Relaxed structures: LaIr

Films of LaIr with (10-10) faces were cut to different thicknesses. Each has the bulk's composition, and bare surfaces. The in-plane lattice was held at the bulk's, and all atoms relaxed.

LaIr (P63/mmc), relaxed in r2SCAN+SOC:
{"group": "P6_3/mmc", "cell": {"a": 4.512, "c": 5.705}, "sites": [["Ir", "2a", 0, 0, 0], ["La", "2c", "1/3", "2/3", 0.25]]}

The (10-10) surface of LaIr (P63/mmc), 3.8 Å film, relaxed in r2SCAN:
4
Lattice="4.4803 0 0 0 5.7715 0 0 0 15.5621" pbc="T T F"
La 0 1.443 6.693
Ir 2.24 0 7.781
Ir 2.24 2.886 7.781
La 0 4.329 8.869

The (10-10) surface of LaIr (P63/mmc), 3.8 Å film, relaxed in PBEsol:
4
Lattice="4.4407 0 0 0 5.6844 0 0 0 15.5621" pbc="T T F"
La 0 1.421 6.684
Ir 2.22 0 7.781
Ir 2.22 2.842 7.781
La 0 4.263 8.878

The (10-10) surface of LaIr (P63/mmc), 3.8 Å film, relaxed in r2SCAN+SOC:
4
Lattice="4.5123 0 0 0 5.7048 0 0 0 15.5621" pbc="T T F"
La 0 1.426 6.653
Ir 2.256 0 7.781
Ir 2.256 2.852 7.781
La 0 4.279 8.909

The (10-10) surface of LaIr (P63/mmc), 7.7 Å film, relaxed in r2SCAN:
8
Lattice="4.4803 0 0 0 5.7715 0 0 0 19.4052" pbc="T T F"
La 0 1.443 6.71
Ir 2.24 2.972 7.71
Ir 2.24 5.685 7.71
La 0 4.329 9.177
La 2.24 1.443 10.228
Ir 0 0.086 11.696
Ir 0 2.799 11.696
La 2.24 4.329 12.695

The (10-10) surface of LaIr (P63/mmc), 7.7 Å film, relaxed in PBEsol:
8
Lattice="4.4407 0 0 0 5.6844 0 0 0 19.4052" pbc="T T F"
La 0 1.421 6.735
Ir 2.22 2.915 7.733
Ir 2.22 5.612 7.733
La 0 4.263 9.177
La 2.22 1.421 10.228
Ir 0 0.073 11.672
Ir 0 2.769 11.672
La 2.22 4.263 12.67

The (10-10) surface of LaIr (P63/mmc), 7.7 Å film, relaxed in r2SCAN+SOC:
8
Lattice="4.5123 0 0 0 5.7048 0 0 0 19.4052" pbc="T T F"
La 0 1.426 6.684
Ir 2.256 2.941 7.692
Ir 2.256 5.617 7.692
La 0 4.279 9.171
La 2.256 1.426 10.234
Ir 0 0.088 11.713
Ir 0 2.764 11.713
La 2.256 4.279 12.722

The (10-10) surface of LaIr (P63/mmc), 11.5 Å film, relaxed in r2SCAN:
12
Lattice="4.4803 0 0 0 5.7715 0 0 0 23.2483" pbc="T T F"
La 0 1.443 6.696
Ir 2.24 2.956 7.685
Ir 2.24 5.702 7.685
La 0 4.329 9.096
La 2.24 1.443 10.293
Ir 0 0 11.624
Ir 0 2.886 11.624
La 2.24 4.329 12.956
La 0 1.443 14.153
Ir 2.24 0.07 15.563
Ir 2.24 2.816 15.563
La 0 4.329 16.553

The (10-10) surface of LaIr (P63/mmc), 11.5 Å film, relaxed in PBEsol:
12
Lattice="4.4407 0 0 0 5.6844 0 0 0 23.2483" pbc="T T F"
La 0 1.421 6.737
Ir 2.22 2.901 7.725
Ir 2.22 5.625 7.725
La 0 4.263 9.119
La 2.22 1.421 10.304
Ir 0 0 11.624
Ir 0 2.842 11.624
La 2.22 4.263 12.945
La 0 1.421 14.129
Ir 2.22 0.059 15.523
Ir 2.22 2.783 15.523
La 0 4.263 16.511

The (10-10) surface of LaIr (P63/mmc), 11.5 Å film, relaxed in r2SCAN+SOC:
12
Lattice="4.5123 0 0 0 5.7048 0 0 0 23.2483" pbc="T T F"
La 0 1.426 6.652
Ir 2.256 2.926 7.655
Ir 2.256 5.631 7.655
La 0 4.279 9.08
La 2.256 1.426 10.281
Ir 0 0 11.624
Ir 0 2.852 11.624
La 2.256 4.279 12.967
La 0 1.426 14.168
Ir 2.256 0.074 15.593
Ir 2.256 2.779 15.593
La 0 4.279 16.596

The (10-10) surface of LaIr (P63/mmc), 15.4 Å film, relaxed in r2SCAN:
16
Lattice="4.4803 0 0 0 5.7715 0 0 0 27.0914" pbc="T T F"
La 0 1.443 6.668
Ir 2.24 2.962 7.662
Ir 2.24 5.695 7.662
La 0 4.329 9.087
La 2.24 1.443 10.244
Ir 0 0.024 11.602
Ir 0 2.862 11.602
La 2.24 4.329 12.863
La 0 1.443 14.229
Ir 2.24 2.909 15.489
Ir 2.24 5.748 15.489
La 0 4.329 16.847
La 2.24 1.443 18.004
Ir 0 0.077 19.429
Ir 0 2.809 19.429
La 2.24 4.329 20.423

The (10-10) surface of LaIr (P63/mmc), 15.4 Å film, relaxed in PBEsol:
16
Lattice="4.4407 0 0 0 5.6844 0 0 0 27.0914" pbc="T T F"
La 0 1.421 6.729
Ir 2.22 2.906 7.719
Ir 2.22 5.621 7.719
La 0 4.263 9.125
La 2.22 1.421 10.282
Ir 0 0.018 11.618
Ir 0 2.825 11.618
La 2.22 4.263 12.877
La 0 1.421 14.215
Ir 2.22 2.86 15.473
Ir 2.22 5.667 15.473
La 0 4.263 16.809
La 2.22 1.421 17.967
Ir 0 0.064 19.373
Ir 0 2.778 19.373
La 2.22 4.263 20.363

The (10-10) surface of LaIr (P63/mmc), 15.4 Å film, relaxed in r2SCAN+SOC:
16
Lattice="4.5123 0 0 0 5.7048 0 0 0 27.0914" pbc="T T F"
La 0 1.426 6.612
Ir 2.256 2.932 7.616
Ir 2.256 5.626 7.616
La 0 4.279 9.058
La 2.256 1.426 10.22
Ir 0 0.026 11.589
Ir 0 2.826 11.589
La 2.256 4.279 12.855
La 0 1.426 14.236
Ir 2.256 2.878 15.502
Ir 2.256 5.679 15.502
La 0 4.279 16.871
La 2.256 1.426 18.034
Ir 0 0.079 19.475
Ir 0 2.773 19.475
La 2.256 4.279 20.48
